Relaxed structures from a DFT study of Ru on Ge's site in GeSi (F-43m); ordered model, neutral

They can include metastable forms, forms that only their symmetry keeps from distorting, and reference structures, such as a clean host or a free molecule. Many lattices were held, and may come from another functional.

A supercell with the defect (31 Ge, 1 Ru and 32 Si atoms), relaxed in r2SCAN:
64
Lattice="0 11.1066 0 -11.1066 0 0 0 0 11.1066" pbc="T T T"
Ge -5.554 -0.001 0
Ru 0 0 0
Ge -2.766 2.765 0.005
Ge -5.554 5.553 0
Ge 0 5.552 0
Ge -8.341 8.34 0.005
Si -9.766 1.34 1.34
Si -1.34 9.766 1.34
Si -4.165 1.387 1.388
Si -6.946 4.16 1.39
Si -1.389 4.164 1.388
Si -9.719 6.941 1.388
Si -4.161 6.945 1.39
Si -6.942 9.718 1.388
Ge -2.766 0.004 2.766
Ge -5.554 2.775 2.776
Ge -0.005 2.765 2.766
Ge -8.331 5.552 2.776
Ge -2.776 5.553 2.776
Ge -11.102 8.34 2.766
Ge -5.553 8.33 2.776
Ge -8.341 11.101 2.766
Si -6.946 1.39 4.161
Si -1.389 1.387 4.165
Si -9.717 4.16 4.161
Si -4.165 4.164 4.165
Si -6.942 6.941 4.165
Si -1.391 6.945 4.161
Si -9.719 9.718 4.165
Si -4.161 9.716 4.161
Ge -5.554 -0.001 5.553
Ge 0 -0.001 5.553
Ge -8.331 2.775 5.553
Ge -2.776 2.775 5.553
Ge -5.554 5.553 5.553
Ge 0 5.553 5.553
Ge -8.331 8.33 5.553
Ge -2.776 8.33 5.553
Si -9.719 1.387 6.942
Si -4.161 1.39 6.946
Si -6.942 4.164 6.941
Si -1.39 4.16 6.946
Si -9.717 6.945 6.946
Si -4.165 6.941 6.942
Si -6.946 9.716 6.946
Si -1.388 9.718 6.942
Ge -8.341 0.004 8.341
Ge -11.102 2.765 8.341
Ge -5.553 2.775 8.331
Ge -8.331 5.553 8.331
Ge -2.776 5.552 8.331
Ge -5.554 8.33 8.331
Ge -0.005 8.34 8.341
Ge -2.766 11.101 8.341
Si -6.942 1.387 9.718
Si -9.719 4.164 9.718
Si -4.161 4.16 9.716
Si -6.946 6.945 9.716
Si -1.388 6.941 9.718
Si -4.165 9.718 9.718
Si -1.341 1.34 9.766
Si -9.767 9.766 9.767
Ge -8.341 2.765 11.102
Ge -2.766 8.34 11.102

A supercell with the defect (107 Ge, 1 Ru and 108 Si atoms), relaxed in r2SCAN:
216
Lattice="0 16.6599 0 -16.6599 0 0 0 0 16.6599" pbc="T T T"
Ge -11.109 0 0
Ge -5.55 0 0
Ru 0 0 0
Ge -8.33 2.776 0
Ge -2.763 2.764 0.004
Ge -11.11 5.549 -0.002
Ge -5.549 5.549 0.001
Ge 0 5.551 0
Ge -13.883 8.33 0
Ge -8.33 8.33 0
Ge -2.776 8.33 0
Ge -11.11 11.111 0.001
Ge -5.549 11.111 -0.002
Ge 0 11.11 0
Ge -13.896 13.897 0.004
Ge -8.33 13.884 0
Si -15.323 1.337 1.337
Si -1.337 15.322 1.337
Si -9.719 1.387 1.387
Si -4.164 1.389 1.389
Si -12.502 4.158 1.389
Si -6.942 4.164 1.388
Si -1.39 4.163 1.389
Si -15.273 6.941 1.387
Si -9.721 6.939 1.389
Si -4.164 6.941 1.388
Si -12.496 9.718 1.388
Si -6.94 9.72 1.389
Si -1.387 9.719 1.387
Si -15.271 12.496 1.389
Si -9.719 12.495 1.388
Si -4.158 12.502 1.389
Si -12.497 15.27 1.389
Si -6.941 15.272 1.387
Ge -8.33 0 2.776
Ge -2.763 0.004 2.763
Ge -11.108 2.775 2.775
Ge -5.553 2.777 2.776
Ge -0.004 2.764 2.763
Ge -13.885 5.552 2.775
Ge -8.33 5.553 2.776
Ge -2.776 5.553 2.776
Ge -11.107 8.33 2.776
Ge -5.552 8.33 2.776
Ge 0 8.33 2.776
Ge -13.883 11.107 2.776
Ge -8.329 11.108 2.776
Ge -2.775 11.109 2.775
Ge -16.655 13.897 2.763
Ge -11.107 13.884 2.776
Ge -5.551 13.885 2.775
Ge -13.896 16.656 2.763
Si -12.502 1.389 4.158
Si -6.942 1.388 4.164
Si -1.39 1.389 4.164
Si -15.271 4.158 4.158
Si -9.72 4.164 4.164
Si -4.165 4.164 4.165
Si -12.496 6.94 4.164
Si -6.942 6.941 4.165
Si -1.388 6.941 4.164
Si -15.272 9.718 4.164
Si -9.719 9.718 4.165
Si -4.164 9.719 4.164
Si -12.496 12.495 4.165
Si -6.941 12.495 4.164
Si -1.389 12.502 4.158
Si -15.271 15.27 4.164
Si -9.719 15.272 4.164
Si -4.158 15.271 4.158
Ge -11.11 -0.001 5.549
Ge -5.549 0.002 5.549
Ge -0.001 5.549 5.549
Ge 0.002 11.111 5.549
Ge 0 0 5.55
Ge -13.885 2.775 5.551
Ge -8.33 2.776 5.552
Ge -2.776 2.777 5.553
Ge -11.107 5.553 5.552
Ge -5.552 5.553 5.553
Ge -13.884 8.33 5.552
Ge -8.33 8.33 5.553
Ge -2.776 8.33 5.552
Ge -11.107 11.107 5.553
Ge -5.552 11.107 5.552
Ge -13.883 13.884 5.553
Ge -8.329 13.884 5.552
Ge -2.775 13.885 5.551
Si -15.273 1.387 6.941
Si -9.721 1.388 6.94
Si -4.164 1.388 6.942
Si -12.496 4.164 6.941
Si -6.942 4.164 6.942
Si -1.388 4.164 6.942
Si -15.272 6.939 6.94
Si -9.719 6.941 6.942
Si -4.165 6.941 6.942
Si -12.496 9.718 6.942
Si -6.942 9.718 6.942
Si -1.389 9.72 6.94
Si -15.272 12.495 6.942
Si -9.719 12.495 6.942
Si -4.164 12.495 6.941
Si -12.496 15.272 6.942
Si -6.94 15.271 6.94
Si -1.387 15.272 6.941
Ge -13.883 0 8.33
Ge -8.33 0 8.33
Ge -2.776 0 8.33
Ge -11.107 2.776 8.329
Ge -5.552 2.776 8.33
Ge 0 2.776 8.33
Ge -13.884 5.553 8.329
Ge -8.33 5.553 8.33
Ge -2.776 5.553 8.33
Ge -11.107 8.33 8.33
Ge -5.553 8.33 8.33
Ge 0 8.33 8.33
Ge -13.884 11.108 8.33
Ge -8.33 11.107 8.33
Ge -2.776 11.108 8.329
Ge -11.107 13.884 8.33
Ge -5.552 13.884 8.329
Ge 0 13.884 8.33
Si -12.496 1.388 9.719
Si -6.94 1.388 9.721
Si -1.387 1.387 9.719
Si -15.272 4.164 9.719
Si -9.719 4.164 9.719
Si -4.164 4.164 9.72
Si -12.496 6.941 9.719
Si -6.942 6.941 9.719
Si -1.389 6.939 9.721
Si -15.272 9.72 9.721
Si -9.719 9.718 9.719
Si -4.165 9.718 9.719
Si -12.496 12.495 9.72
Si -6.942 12.495 9.719
Si -1.388 12.495 9.719
Si -15.273 15.272 9.719
Si -9.721 15.271 9.721
Si -4.164 15.272 9.719
Ge -11.11 0.002 11.11
Ge -5.549 -0.001 11.11
Ge 0 0 11.109
Ge -13.883 2.777 11.107
Ge -8.329 2.776 11.107
Ge -2.775 2.775 11.108
Ge 0.002 5.549 11.11
Ge -11.107 5.553 11.107
Ge -5.552 5.553 11.107
Ge -13.884 8.33 11.107
Ge -8.33 8.33 11.107
Ge -2.776 8.33 11.107
Ge -11.107 11.107 11.107
Ge -5.552 11.107 11.107
Ge -0.001 11.111 11.11
Ge -13.885 13.885 11.108
Ge -8.33 13.884 11.107
Ge -2.776 13.884 11.107
Si -15.271 1.389 12.497
Si -9.719 1.388 12.496
Si -4.158 1.389 12.502
Si -12.496 4.164 12.496
Si -6.941 4.164 12.496
Si -1.389 4.158 12.502
Si -15.272 6.941 12.496
Si -9.719 6.941 12.496
Si -4.164 6.94 12.496
Si -12.496 9.719 12.496
Si -6.942 9.718 12.496
Si -1.388 9.718 12.496
Si -15.271 12.502 12.502
Si -9.72 12.495 12.496
Si -4.165 12.495 12.496
Si -12.502 15.271 12.502
Si -6.942 15.272 12.496
Si -1.39 15.27 12.497
Ge -13.896 0.004 13.896
Ge -8.33 0 13.883
Ge -16.655 2.764 13.896
Ge -11.107 2.777 13.883
Ge -5.551 2.775 13.885
Ge -13.883 5.553 13.883
Ge -8.329 5.553 13.884
Ge -2.775 5.552 13.885
Ge -11.107 8.33 13.884
Ge -5.552 8.33 13.884
Ge 0 8.33 13.883
Ge -13.885 11.109 13.885
Ge -8.33 11.108 13.884
Ge -2.776 11.107 13.883
Ge -11.108 13.885 13.885
Ge -5.553 13.884 13.883
Ge -0.004 13.897 13.896
Ge -2.763 16.656 13.896
Si -1.337 1.337 15.323
Si -12.497 1.389 15.271
Si -6.941 1.387 15.273
Si -15.271 4.163 15.271
Si -9.719 4.164 15.272
Si -4.158 4.158 15.271
Si -12.496 6.941 15.272
Si -6.94 6.939 15.272
Si -1.387 6.941 15.273
Si -15.273 9.719 15.273
Si -9.721 9.72 15.272
Si -4.164 9.718 15.272
Si -12.502 12.502 15.271
Si -6.942 12.495 15.272
Si -1.39 12.496 15.271
Si -15.323 15.322 15.323
Si -9.719 15.272 15.273
Si -4.164 15.27 15.271
Ge -13.896 2.764 16.655
Ge -2.763 13.897 16.655

A supercell with the defect (31 Ge, 1 Ru and 32 Si atoms), relaxed in HSE06 with r2SCAN's correction to the forces for the k-mesh:
64
Lattice="0 11.0927 0 -11.0927 0 0 0 0 11.0927" pbc="T T T"
Ge -5.546 0 -0.001
Ge -2.761 2.762 0.006
Ge -5.545 5.547 -0.001
Ge 0 5.547 -0.001
Ge -8.331 8.332 0.006
Si -9.754 1.339 1.339
Si -1.337 9.756 1.337
Si -4.161 1.385 1.388
Si -6.938 4.155 1.388
Si -1.388 4.159 1.388
Si -9.708 6.932 1.388
Si -4.156 6.937 1.389
Si -6.934 9.705 1.388
Ge -2.761 0.004 2.761
Ge -5.546 2.773 2.771
Ge -0.006 2.762 2.761
Ge -8.319 5.547 2.771
Ge -2.772 5.547 2.772
Ge -11.088 8.332 2.761
Ge -5.546 8.321 2.772
Ge -8.331 11.086 2.761
Si -6.939 1.388 4.155
Si -1.388 1.385 4.161
Si -9.705 4.154 4.155
Si -4.161 4.159 4.161
Si -6.934 6.932 4.161
Si -1.389 6.937 4.156
Si -9.708 9.704 4.161
Si -4.156 9.704 4.156
Ge -5.545 0.001 5.546
Ge 0 0 5.546
Ge -8.319 2.773 5.545
Ge -2.771 2.773 5.546
Ge -5.546 5.547 5.546
Ge 0.001 5.547 5.546
Ge -8.319 8.321 5.546
Ge -2.772 8.321 5.546
Si -9.707 1.386 6.933
Si -4.155 1.388 6.939
Si -6.934 4.159 6.934
Si -1.388 4.155 6.938
Si -9.705 6.938 6.939
Si -4.161 6.932 6.934
Si -6.938 9.704 6.938
Si -1.388 9.705 6.934
Ge -8.329 0.006 8.329
Ge -11.086 2.763 8.329
Ge -5.545 2.773 8.319
Ge -8.319 5.548 8.319
Ge -2.771 5.547 8.319
Ge -5.546 8.321 8.319
Ge -0.006 8.332 8.331
Ge -2.761 11.086 8.331
Si -6.933 1.386 9.707
Si -9.707 4.159 9.707
Si -4.155 4.154 9.705
Si -6.939 6.938 9.705
Si -1.388 6.932 9.708
Si -4.161 9.705 9.708
Si -1.338 1.338 9.754
Si -9.755 9.755 9.755
Ru -11.09 0.003 11.091
Ge -8.329 2.764 11.086
Ge -2.761 8.332 11.088

A supercell with the defect (31 Ge, 1 Ru and 32 Si atoms), relaxed in PBEsol with r2SCAN's correction to the forces for the k-mesh:
64
Lattice="0 11.1205 0 -11.1205 0 0 0 0 11.1205" pbc="T T T"
Ge -5.56 0.001 -0.001
Ru -0.001 -0.001 0.002
Ge -2.765 2.767 0.003
Ge -5.559 5.561 0.001
Ge 0.001 5.561 -0.001
Ge -8.354 8.355 0.003
Si -9.791 1.33 1.331
Si -1.332 9.789 1.332
Si -4.17 1.389 1.39
Si -6.957 4.164 1.393
Si -1.39 4.169 1.39
Si -9.731 6.951 1.389
Si -4.165 6.956 1.392
Si -6.951 9.73 1.39
Ge -2.765 0.006 2.765
Ge -5.559 2.779 2.779
Ge -0.003 2.767 2.765
Ge -8.341 5.561 2.779
Ge -2.778 5.561 2.778
Ge -5.559 8.342 2.778
Ge -11.115 8.356 2.765
Ge -8.353 11.117 2.765
Si -6.956 1.391 4.166
Si -1.39 1.389 4.17
Si -9.729 4.164 4.166
Si -4.171 4.17 4.171
Si -6.95 6.95 4.171
Si -1.392 6.956 4.165
Si -9.731 9.731 4.17
Si -4.165 9.728 4.165
Ge 0.001 0.001 5.559
Ge -8.341 2.78 5.561
Ge -2.779 2.779 5.559
Ge -5.56 5.561 5.56
Ge -0.001 5.561 5.559
Ge -8.341 8.341 5.559
Ge -2.779 8.342 5.56
Ge -5.559 11.119 5.559
Si -9.732 1.389 6.952
Si -4.166 1.391 6.956
Si -6.95 4.17 6.95
Si -1.393 4.163 6.957
Si -4.171 6.95 6.95
Si -9.729 6.954 6.956
Si -6.957 9.727 6.957
Si -1.39 9.731 6.951
Ge -5.561 2.78 8.341
Ge -8.341 5.56 8.341
Ge -2.779 5.561 8.341
Ge -5.56 8.341 8.341
Ge -8.354 0.003 8.354
Ge -11.117 2.767 8.354
Ge -0.003 8.355 8.353
Ge -2.765 11.118 8.353
Si -6.952 1.389 9.732
Si -9.732 4.168 9.732
Si -4.166 4.164 9.729
Si -6.956 6.954 9.729
Si -1.389 6.951 9.731
Si -4.17 9.731 9.731
Si -1.33 1.329 9.791
Si -9.791 9.79 9.791
Ge -8.353 2.767 11.117
Ge -2.765 8.356 11.115
